Relaxed structures: Pb3SnS4

One point defect at a time was put into Pb3SnS4: S vacancy (next to 4 Pb and 2 Sn); S-on-Sn antisite; Pb-on-Sn antisite. The perfect cell has 32 atoms. Its lattice was held, and the atoms relaxed.

Pb3SnS4 (P-1), relaxed in HSE06:
{"group": "P-1", "cell": {"a": 4.194, "b": 7.263, "c": 7.267, "alpha": 80.38, "beta": 90.0, "gamma": 73.22}, "sites": [["Pb", "1d", 0.5, 0, 0], ["Pb", "2i", 0.2497, 0.501, 0.2512], ["S", "2i", 0.1241, 0.752, 0.8695], ["S", "2i", 0.3781, 0.2442, 0.6207], ["Sn", "1b", 0, 0, 0.5]]}

Pb3SnS4 (P-1), relaxed in PBEsol:
{"group": "P-1", "cell": {"a": 4.142, "b": 7.174, "c": 7.178, "alpha": 99.63, "beta": 90.0, "gamma": 106.78}, "sites": [["Pb", "1d", 0.5, 0, 0], ["Pb", "2i", 0.2478, 0.4959, 0.2501], ["S", "2i", 0.1243, 0.248, 0.8681], ["S", "2i", 0.3787, 0.757, 0.6195], ["Sn", "1b", 0, 0, 0.5]]}

Pb3SnS4 (P-1), relaxed in r2SCAN:
{"group": "P-1", "cell": {"a": 4.197, "b": 7.269, "c": 7.273, "alpha": 99.62, "beta": 90.0, "gamma": 106.78}, "sites": [["Pb", "1d", 0.5, 0, 0], ["Pb", "2i", 0.2489, 0.4982, 0.251], ["S", "2i", 0.1239, 0.248, 0.8691], ["S", "2i", 0.3779, 0.7563, 0.6204], ["Sn", "1b", 0, 0, 0.5]]}

A neutral S vacancy (next to 4 Pb and 2 Sn) in Pb3SnS4 (P-1), 32-atom cell, relaxed in HSE06:
31
Lattice="5.688 -2.0969 7.1545 6.9541 6.2908 -0.0017 -1.2661 8.3877 7.1561" pbc="T T T"
Pb 3.157 4.16 1.778
S 1.296 2.061 2.616
Sn 6.265 6.319 3.579
Sn 6.372 2.215 3.679
Sn 6.281 10.454 3.671
S 4.569 4.208 4.403
S 4.505 8.404 4.42
Pb 2.629 1.88 5.295
Pb 9.565 4.408 5.39
Pb 2.469 6.276 5.423
S 7.568 2.087 6.176
S 7.6 6.312 6.168
S 7.528 10.542 6.191
S 0.723 8.345 6.356
Pb 5.572 0.025 7.095
Pb 5.659 4.168 7.15
Pb 5.676 8.398 7.231
Pb 5.674 12.569 7.164
S 3.829 2.082 7.995
S 10.715 4.212 8.05
S 3.716 10.502 8.044
S 3.89 6.277 8.141
Pb 8.794 10.438 8.946
Pb 8.833 6.328 8.982
Pb 1.847 8.439 9.009
S 6.987 8.419 9.795
S 6.843 4.351 9.94
S 6.85 12.452 9.916
Sn 5.004 6.143 10.674
S 10.243 10.463 11.539
Pb 8.147 8.368 12.538

A neutral S vacancy (next to 4 Pb and 2 Sn) in Pb3SnS4 (P-1), 32-atom cell, relaxed in PBEsol:
31
Lattice="5.6168 -2.071 7.0661 6.8682 6.2129 -0.0025 -1.2513 8.2838 7.0685" pbc="T T T"
Pb 3.096 4.172 1.754
S 1.18 2.088 2.587
Sn 6.225 6.217 3.518
Sn 6.224 2.067 3.555
S 4.43 4.16 4.369
S 4.422 8.282 4.381
Pb 2.553 2.006 5.23
Pb 9.451 4.226 5.268
Pb 2.524 6.208 5.329
S 7.534 2.143 6.11
S 7.491 6.228 6.112
S 7.52 10.3 6.1
S 0.647 8.267 6.263
Pb 5.6 0.015 6.994
Pb 5.619 4.149 7.046
Pb 5.616 8.284 7.08
Pb 5.628 12.398 7.057
S 3.76 2.062 7.932
S 10.629 4.147 7.96
S 3.711 10.348 8.034
S 3.752 6.223 8.073
Pb 8.726 6.228 8.819
Pb 8.717 10.326 8.831
Pb 1.852 8.282 8.905
S 6.744 4.241 9.811
S 6.809 8.276 9.765
S 6.734 12.305 9.809
Sn 4.969 6.193 10.624
Sn 11.85 8.269 10.588
S 10.044 10.348 11.457
Pb 8.127 8.283 12.369

A neutral S vacancy (next to 4 Pb and 2 Sn) in Pb3SnS4 (P-1), 32-atom cell, relaxed in r2SCAN:
31
Lattice="5.6921 -2.0983 7.1598 6.9598 6.295 -0.0022 -1.2677 8.3933 7.162" pbc="T T T"
Pb 3.134 4.184 1.759
S 1.249 2.114 2.616
Sn 6.364 2.179 3.636
Sn 6.26 6.288 3.57
Sn 6.314 10.418 3.642
S 4.557 4.228 4.416
S 4.509 8.407 4.437
Pb 2.62 1.89 5.295
Pb 9.588 4.373 5.37
Pb 2.488 6.273 5.406
S 7.594 2.116 6.197
S 7.603 6.324 6.196
S 7.552 10.519 6.17
S 0.723 8.359 6.394
Pb 5.609 0.016 7.098
Pb 5.67 4.164 7.134
Pb 5.69 8.392 7.213
Pb 5.687 12.574 7.151
S 3.821 2.086 7.992
S 10.744 4.216 8.075
S 3.738 10.511 8.102
S 3.871 6.313 8.182
Pb 8.816 10.442 8.943
Pb 8.831 6.32 8.969
Pb 1.873 8.438 9.02
S 6.987 8.445 9.837
S 6.833 12.449 9.935
S 6.841 4.354 9.96
Sn 4.983 6.166 10.697
S 10.214 10.506 11.563
Pb 8.171 8.374 12.536

A neutral S-on-Sn antisite in Pb3SnS4 (P-1), 32-atom cell, relaxed in HSE06:
32
Lattice="5.688 -2.0969 7.1545 6.9541 6.2908 -0.0017 -1.2661 8.3877 7.1561" pbc="T T T"
Pb 3.323 4.301 2.02
S 5.074 6.719 2.252
S 1.439 2.334 2.677
Sn 6.294 2.072 3.62
Sn -0.411 4.084 3.581
S 4.782 0.13 4.436
S 4.585 3.776 4.47
S 4.309 8.554 4.798
Pb 9.167 4.32 5.149
Pb 2.566 1.997 5.409
Pb 2.632 6.389 5.412
S 7.448 2.302 5.96
S 7.714 10.336 6.187
S 0.785 8.2 6.395
S 7.608 6.177 6.628
Pb 5.841 12.447 7.052
Pb 5.738 0.072 7.225
Pb 5.751 8.348 7.168
Pb 5.709 4.24 7.262
S 10.974 4.103 7.413
S 3.824 1.953 8.087
S 3.786 6.318 8.276
S 3.858 10.318 8.452
Pb 1.886 8.439 9.028
Pb 8.821 10.472 9.021
Pb 8.823 6.475 9.197
S 6.622 12.219 9.799
S 6.914 4.063 9.993
S 6.762 8.629 10.188
Sn 4.949 6.274 10.771
S 10.05 10.596 11.611
Pb 8.265 8.518 12.606

A neutral S-on-Sn antisite in Pb3SnS4 (P-1), 32-atom cell, relaxed in PBEsol:
32
Lattice="5.6168 -2.071 7.0661 6.8682 6.2129 -0.0025 -1.2513 8.2838 7.0685" pbc="T T T"
Pb 3.218 4.259 1.928
S 4.977 6.706 2.325
S 1.411 2.254 2.631
Sn 6.298 10.258 3.548
Sn 6.209 2.073 3.601
S 4.607 0.099 4.372
S 4.513 3.83 4.43
S 4.373 8.433 4.677
Pb 9.169 4.231 5.12
Pb 2.526 1.982 5.321
Pb 2.645 6.227 5.312
S 7.413 2.196 5.985
S 7.636 10.28 6.124
S 0.754 8.165 6.201
S 7.588 6.09 6.484
Pb 5.762 12.256 7.017
Pb 5.669 0.051 7.138
Pb 5.676 8.23 7.12
Pb 5.612 4.161 7.158
S 10.822 4.012 7.409
S 3.767 1.981 8.045
S 3.754 6.244 8.077
S 3.804 10.243 8.265
Pb 1.802 8.311 8.911
Pb 8.716 10.366 8.883
Pb 8.596 6.4 9.075
S 6.589 12.188 9.723
S 6.787 4.089 9.852
S 6.683 8.512 10.027
Sn 4.956 6.153 10.681
S 10.058 10.352 11.453
Pb 8.168 8.339 12.504

A neutral S-on-Sn antisite in Pb3SnS4 (P-1), 32-atom cell, relaxed in r2SCAN:
32
Lattice="5.6921 -2.0983 7.1598 6.9598 6.295 -0.0022 -1.2677 8.3933 7.162" pbc="T T T"
Pb 3.316 4.306 2.004
S 5.078 6.711 2.269
S 1.424 2.324 2.691
Sn 6.299 2.08 3.624
Sn -0.424 4.079 3.579
S 4.78 0.12 4.444
S 4.578 3.796 4.479
S 4.333 8.557 4.801
Pb 9.188 4.334 5.148
Pb 2.564 1.99 5.412
Pb 2.646 6.375 5.408
S 7.471 2.306 5.983
S 7.731 10.351 6.194
S 0.79 8.21 6.392
S 7.609 6.185 6.625
Pb 5.842 12.449 7.053
Pb 5.757 0.067 7.22
Pb 5.758 8.356 7.184
Pb 5.702 4.238 7.263
S 10.985 4.11 7.421
S 3.829 1.952 8.111
S 3.79 6.328 8.28
S 3.849 10.332 8.448
Pb 1.864 8.433 9.035
Pb 8.826 10.48 9.017
Pb 8.816 6.474 9.209
S 6.626 12.26 9.805
S 6.909 4.066 10.001
S 6.783 8.632 10.192
Sn 4.95 6.269 10.775
S 10.066 10.613 11.615
Pb 8.278 8.519 12.629

A neutral Pb-on-Sn antisite in Pb3SnS4 (P-1), 32-atom cell, relaxed in HSE06:
{"group": "P-1", "cell": {"a": 9.377, "b": 9.377, "c": 11.098, "alpha": 75.3, "beta": 65.02, "gamma": 72.56}, "sites": [["Pb", "1g", 0, 0.5, 0.5], ["Pb", "2i", 0.0638, 0.937, 0.311], ["Pb", "2i", 0.1254, 0.3748, 0.1244], ["Pb", "2i", 0.1866, 0.8131, 0.9378], ["Pb", "2i", 0.3136, 0.6881, 0.5616], ["Pb", "2i", 0.3757, 0.1242, 0.375], ["Pb", "2i", 0.4371, 0.5624, 0.1878], ["S", "2i", 0.0314, 0.2177, 0.4069], ["S", "2i", 0.09, 0.657, 0.2185], ["S", "2i", 0.1626, 0.0935, 0.0264], ["S", "2i", 0.2202, 0.5272, 0.8417], ["S", "2i", 0.2795, 0.9727, 0.6574], ["S", "2i", 0.343, 0.4047, 0.4723], ["S", "2i", 0.4131, 0.8433, 0.2766], ["S", "2i", 0.4704, 0.2777, 0.0916], ["Sn", "1d", 0.5, 0, 0], ["Sn", "2i", 0.2511, 0.2499, 0.7508]]}

A neutral Pb-on-Sn antisite in Pb3SnS4 (P-1), 32-atom cell, relaxed in PBEsol:
{"group": "P-1", "cell": {"a": 9.261, "b": 9.261, "c": 10.961, "alpha": 65.03, "beta": 75.3, "gamma": 72.57}, "sites": [["Pb", "1c", 0, 0.5, 0], ["Pb", "2i", 0.0605, 0.9356, 0.6885], ["Pb", "2i", 0.1258, 0.3747, 0.3757], ["Pb", "2i", 0.1899, 0.8132, 0.0609], ["Pb", "2i", 0.3119, 0.6854, 0.4371], ["Pb", "2i", 0.3758, 0.1237, 0.1255], ["Pb", "2i", 0.4371, 0.5658, 0.8101], ["S", "2i", 0.0266, 0.7212, 0.3409], ["S", "2i", 0.0957, 0.1573, 0.0265], ["S", "2i", 0.1574, 0.5884, 0.7186], ["S", "2i", 0.2229, 0.0289, 0.4093], ["S", "2i", 0.2825, 0.4684, 0.093], ["S", "2i", 0.343, 0.9143, 0.7755], ["S", "2i", 0.4068, 0.3361, 0.4746], ["S", "2i", 0.4742, 0.7787, 0.1577], ["Sn", "1f", 0.5, 0, 0.5], ["Sn", "2i", 0.2498, 0.2496, 0.7498]]}

A neutral Pb-on-Sn antisite in Pb3SnS4 (P-1), 32-atom cell, relaxed in r2SCAN:
{"group": "P-1", "cell": {"a": 9.384, "b": 9.384, "c": 11.106, "alpha": 75.3, "beta": 65.03, "gamma": 72.56}, "sites": [["Pb", "1g", 0, 0.5, 0.5], ["Pb", "2i", 0.0643, 0.937, 0.3107], ["Pb", "2i", 0.1255, 0.3747, 0.1244], ["Pb", "2i", 0.1863, 0.8128, 0.9377], ["Pb", "2i", 0.3136, 0.6886, 0.5614], ["Pb", "2i", 0.3758, 0.1242, 0.3749], ["Pb", "2i", 0.4368, 0.562, 0.188], ["S", "2i", 0.0314, 0.2177, 0.4069], ["S", "2i", 0.0895, 0.6571, 0.2185], ["S", "2i", 0.163, 0.0935, 0.0261], ["S", "2i", 0.2204, 0.5271, 0.8415], ["S", "2i", 0.2794, 0.9731, 0.6575], ["S", "2i", 0.3429, 0.4046, 0.4727], ["S", "2i", 0.4134, 0.8434, 0.2763], ["S", "2i", 0.4705, 0.2775, 0.0914], ["Sn", "1d", 0.5, 0, 0], ["Sn", "2i", 0.2509, 0.2499, 0.7507]]}
